Relaxed structures: LaIr2PdAl4

In LaIr2PdAl4, one Al atom in 16 (13-fold site) was replaced by Ni, Ga or Cd. All runs used one cell of 32 atoms, in which the atoms and the lattice relaxed.

LaIr2PdAl4 (R-3m), relaxed in PBEsol:
{"group": "R-3m", "cell": {"a": 4.224, "c": 26.868}, "sites": [["Al", "6c", 0, 0, 0.1313], ["Al", "6c", 0, 0, 0.4064], ["Ir", "6c", 0, 0, 0.2298], ["La", "3a", 0, 0, 0], ["Pd", "3b", 0, 0, 0.5]]}

LaIr2PdAl4 (R-3m), relaxed in HSE06:
{"group": "R-3m", "cell": {"a": 4.227, "c": 27.15}, "sites": [["Al", "6c", 0, 0, 0.1314], ["Al", "6c", 0, 0, 0.4076], ["Ir", "6c", 0, 0, 0.2289], ["La", "3a", 0, 0, 0], ["Pd", "3b", 0, 0, 0.5]]}

LaIr2PdAl4 (R-3m), relaxed in HSE03:
{"group": "R-3m", "cell": {"a": 4.23, "c": 27.164}, "sites": [["Al", "6c", 0, 0, 0.1314], ["Al", "6c", 0, 0, 0.4076], ["Ir", "6c", 0, 0, 0.2289], ["La", "3a", 0, 0, 0], ["Pd", "3b", 0, 0, 0.5]]}

Ni substituting for Al (13-fold site) in LaIr2PdAl4 (R-3m), 1 in 16, relaxed in r2SCAN:
{"group": "R3m", "cell": {"a": 8.449, "c": 27.181}, "sites": [["Al", "3a", 0, 0, 0.0926], ["Al", "3a", 0, 0, 0.3674], ["Al", "3a", 0, 0, 0.9091], ["Al", "9b", 0.0011, 0.5005, 0.6314], ["Al", "9b", 0.0024, 0.5012, 0.3672], ["Al", "9b", 0.1676, 0.3351, 0.4251], ["Al", "9b", 0.1689, 0.3377, 0.2424], ["Ir", "3a", 0, 0, 0.2688], ["Ir", "3a", 0, 0, 0.7283], ["Ir", "9b", 0.001, 0.5005, 0.7302], ["Ir", "9b", 0.0011, 0.5006, 0.27], ["La", "3a", 0, 0, 0.4996], ["La", "9b", 0.0013, 0.5007, 0.5011], ["Ni", "3a", 0, 0, 0.6303], ["Pd", "3a", 0, 0, 0.0009], ["Pd", "9b", 0.002, 0.501, 0.0001]]}

Ni substituting for Al (13-fold site) in LaIr2PdAl4 (R-3m), 1 in 16, relaxed in PBEsol:
{"group": "R3m", "cell": {"a": 8.43, "c": 26.78}, "sites": [["Al", "3a", 0, 0, 0.0924], ["Al", "3a", 0, 0, 0.6322], ["Al", "3a", 0, 0, 0.9058], ["Al", "9b", 0.0021, 0.501, 0.9066], ["Al", "9b", 0.0052, 0.5026, 0.0924], ["Al", "9b", 0.1671, 0.3342, 0.7023], ["Al", "9b", 0.1678, 0.3357, 0.9656], ["Ir", "3a", 0, 0, 0.2713], ["Ir", "3a", 0, 0, 0.7318], ["Ir", "9b", 0.1671, 0.3342, 0.0638], ["Ir", "9b", 0.1671, 0.3342, 0.6026], ["La", "3a", 0, 0, 0.5004], ["La", "9b", 0.1672, 0.3344, 0.8322], ["Ni", "3a", 0, 0, 0.3707], ["Pd", "3a", 0, 0, 0.999], ["Pd", "9b", 0.1673, 0.3345, 0.3332]]}

Ni substituting for Al (13-fold site) in LaIr2PdAl4 (R-3m), 1 in 16, relaxed in HSE06:
{"group": "R3m", "cell": {"a": 8.435, "c": 27.063}, "sites": [["Al", "3a", 0, 0, 0.4087], ["Al", "3a", 0, 0, 0.5928], ["Al", "3a", 0, 0, 0.8675], ["Al", "9b", 0.0013, 0.5007, 0.131], ["Al", "9b", 0.0034, 0.5017, 0.8672], ["Al", "9b", 0.1673, 0.3347, 0.9256], ["Al", "9b", 0.169, 0.338, 0.7423], ["Ir", "3a", 0, 0, 0.2288], ["Ir", "3a", 0, 0, 0.7689], ["Ir", "9b", 0.0007, 0.5004, 0.7701], ["Ir", "9b", 0.0014, 0.5007, 0.2299], ["La", "3a", 0, 0, 0.9999], ["La", "9b", 0.0014, 0.5007, 0.001], ["Ni", "3a", 0, 0, 0.1302], ["Pd", "3a", 0, 0, 0.5009], ["Pd", "9b", 0.0024, 0.5012, 0.5002]]}

Ga substituting for Al (13-fold site) in LaIr2PdAl4 (R-3m), 1 in 16, relaxed in r2SCAN:
{"group": "R3m", "cell": {"a": 8.474, "c": 27.254}, "sites": [["Al", "3a", 0, 0, 0.0916], ["Al", "3a", 0, 0, 0.6318], ["Al", "3a", 0, 0, 0.9076], ["Al", "9b", 0, 0.5, 0.9081], ["Al", "9b", 0.0008, 0.5004, 0.6314], ["Al", "9b", 0.1669, 0.3337, 0.7015], ["Al", "9b", 0.1678, 0.3356, 0.4255], ["Ga", "3a", 0, 0, 0.3697], ["Ir", "3a", 0, 0, 0.2712], ["Ir", "3a", 0, 0, 0.7291], ["Ir", "9b", 0.0009, 0.5005, 0.7293], ["Ir", "9b", 0.1667, 0.3334, 0.604], ["La", "3a", 0, 0, 0.4997], ["La", "9b", 0.1674, 0.3347, 0.8333], ["Pd", "3a", 0, 0, 0.9997], ["Pd", "9b", 0.1669, 0.3338, 0.3333]]}

Ga substituting for Al (13-fold site) in LaIr2PdAl4 (R-3m), 1 in 16, relaxed in PBEsol:
{"group": "R3m", "cell": {"a": 8.454, "c": 26.844}, "sites": [["Al", "3a", 0, 0, 0.1313], ["Al", "3a", 0, 0, 0.406], ["Al", "3a", 0, 0, 0.5932], ["Al", "9b", 0.0008, 0.5004, 0.131], ["Al", "9b", 0.1667, 0.3334, 0.7398], ["Al", "9b", 0.1669, 0.3337, 0.202], ["Al", "9b", 0.1677, 0.3355, 0.9271], ["Ga", "3a", 0, 0, 0.87], ["Ir", "3a", 0, 0, 0.2297], ["Ir", "3a", 0, 0, 0.7706], ["Ir", "9b", 0.0008, 0.5004, 0.23], ["Ir", "9b", 0.1667, 0.3335, 0.1034], ["La", "3a", 0, 0, 0.9997], ["La", "9b", 0.1674, 0.3349, 0.3333], ["Pd", "3a", 0, 0, 0.4997], ["Pd", "9b", 0.1669, 0.3337, 0.8333]]}

Ga substituting for Al (13-fold site) in LaIr2PdAl4 (R-3m), 1 in 16, relaxed in HSE06:
{"group": "R3m", "cell": {"a": 8.461, "c": 27.136}, "sites": [["Al", "3a", 0, 0, 0.092], ["Al", "3a", 0, 0, 0.6314], ["Al", "3a", 0, 0, 0.9072], ["Al", "9b", 0.0007, 0.5003, 0.6312], ["Al", "9b", 0.1667, 0.3335, 0.241], ["Al", "9b", 0.1669, 0.3338, 0.7019], ["Al", "9b", 0.1678, 0.3355, 0.4259], ["Ga", "3a", 0, 0, 0.3698], ["Ir", "3a", 0, 0, 0.2713], ["Ir", "3a", 0, 0, 0.7287], ["Ir", "9b", 0.0013, 0.5006, 0.729], ["Ir", "9b", 0.1668, 0.3335, 0.6044], ["La", "3a", 0, 0, 0.4997], ["La", "9b", 0.1674, 0.3347, 0.8333], ["Pd", "3a", 0, 0, 0.9997], ["Pd", "9b", 0.167, 0.3341, 0.3333]]}

Cd substituting for Al (13-fold site) in LaIr2PdAl4 (R-3m), 1 in 16, relaxed in r2SCAN:
{"group": "R3m", "cell": {"a": 8.518, "c": 27.237}, "sites": [["Al", "3a", 0, 0, 0.0921], ["Al", "3a", 0, 0, 0.6311], ["Al", "3a", 0, 0, 0.9077], ["Al", "9b", 0.1671, 0.3342, 0.7012], ["Al", "9b", 0.1671, 0.3343, 0.9655], ["Al", "9b", 0.1676, 0.3353, 0.2413], ["Al", "9b", 0.1686, 0.3372, 0.4251], ["Cd", "3a", 0, 0, 0.3691], ["Ir", "3a", 0, 0, 0.2659], ["Ir", "3a", 0, 0, 0.7294], ["Ir", "9b", 0.0125, 0.5063, 0.7321], ["Ir", "9b", 0.1672, 0.3344, 0.6036], ["La", "3a", 0, 0, 0.4993], ["La", "9b", 0.1672, 0.3343, 0.8337], ["Pd", "3a", 0, 0, 0.9993], ["Pd", "9b", 0.1703, 0.3407, 0.3328]]}

Cd substituting for Al (13-fold site) in LaIr2PdAl4 (R-3m), 1 in 16, relaxed in PBEsol:
{"group": "R3m", "cell": {"a": 8.498, "c": 26.814}, "sites": [["Al", "3a", 0, 0, 0.1306], ["Al", "3a", 0, 0, 0.4062], ["Al", "3a", 0, 0, 0.5939], ["Al", "9b", 0.167, 0.3341, 0.2017], ["Al", "9b", 0.1673, 0.3346, 0.4653], ["Al", "9b", 0.1676, 0.3351, 0.7396], ["Al", "9b", 0.1681, 0.3362, 0.9267], ["Cd", "3a", 0, 0, 0.8696], ["Ir", "3a", 0, 0, 0.2301], ["Ir", "3a", 0, 0, 0.7655], ["Ir", "9b", 0.0123, 0.5061, 0.2327], ["Ir", "9b", 0.1672, 0.3345, 0.1029], ["La", "3a", 0, 0, 0.9994], ["La", "9b", 0.167, 0.3341, 0.3336], ["Pd", "3a", 0, 0, 0.4993], ["Pd", "9b", 0.1703, 0.3406, 0.8327]]}

Cd substituting for Al (13-fold site) in LaIr2PdAl4 (R-3m), 1 in 16, relaxed in HSE06:
{"group": "R3m", "cell": {"a": 8.506, "c": 27.113}, "sites": [["Al", "3a", 0, 0, 0.0928], ["Al", "3a", 0, 0, 0.3692], ["Al", "3a", 0, 0, 0.9076], ["Al", "9b", 0.0007, 0.5003, 0.6319], ["Al", "9b", 0.001, 0.5005, 0.368], ["Al", "9b", 0.0018, 0.5009, 0.0924], ["Al", "9b", 0.0035, 0.5017, 0.9078], ["Cd", "3a", 0, 0, 0.6306], ["Ir", "3a", 0, 0, 0.2707], ["Ir", "3a", 0, 0, 0.7338], ["Ir", "9b", 0.001, 0.5005, 0.7294], ["Ir", "9b", 0.1733, 0.3467, 0.6016], ["La", "3a", 0, 0, 0.5006], ["La", "9b", 0.0001, 0.5001, 0.4997], ["Pd", "3a", 0, 0, 0.0008], ["Pd", "9b", 0.0076, 0.5038, 0.0006]]}

Cd substituting for Al (13-fold site) in LaIr2PdAl4 (R-3m), 1 in 16, relaxed in HSE03:
{"group": "R3m", "cell": {"a": 8.512, "c": 27.128}, "sites": [["Al", "3a", 0, 0, 0.0925], ["Al", "3a", 0, 0, 0.6308], ["Al", "3a", 0, 0, 0.9072], ["Al", "9b", 0.167, 0.334, 0.7014], ["Al", "9b", 0.1672, 0.3344, 0.9653], ["Al", "9b", 0.1675, 0.3351, 0.2409], ["Al", "9b", 0.1684, 0.3368, 0.4255], ["Cd", "3a", 0, 0, 0.3694], ["Ir", "3a", 0, 0, 0.2661], ["Ir", "3a", 0, 0, 0.7294], ["Ir", "9b", 0.0134, 0.5067, 0.7318], ["Ir", "9b", 0.1672, 0.3344, 0.6038], ["La", "3a", 0, 0, 0.4994], ["La", "9b", 0.1668, 0.3337, 0.8337], ["Pd", "3a", 0, 0, 0.9992], ["Pd", "9b", 0.1705, 0.341, 0.3328]]}
